Relaxed structures: CuInO2

In CuInO2, every O atom was replaced by S or Se. Each began in the structure of CuInO2, and the atoms and the lattice relaxed within its symmetry.

CuInS2 (R-3m), relaxed in PBEsol (VASP):
{"group": "R-3m", "cell": {"a": 3.859, "c": 20.892}, "sites": [["Cu", "3a", 0, 0, 0], ["In", "3b", 0, 0, 0.5], ["S", "6c", 0, 0, 0.1008]]}

CuInS2 (R-3m), relaxed in PBE (GPAW):
{"group": "R-3m", "cell": {"a": 3.927, "c": 21.136}, "sites": [["Cu", "3a", 0, 0, 0], ["In", "3b", 0, 0, 0.5], ["S", "6c", 0, 0, 0.1014]]}

CuInSe2 (R-3m), relaxed in PBE (CP2K):
{"group": "R-3m", "cell": {"a": 4.147, "c": 22.459}, "sites": [["Cu", "3a", 0, 0, 0], ["In", "3b", 0, 0, 0.5], ["Se", "6c", 0, 0, 0.1019]]}
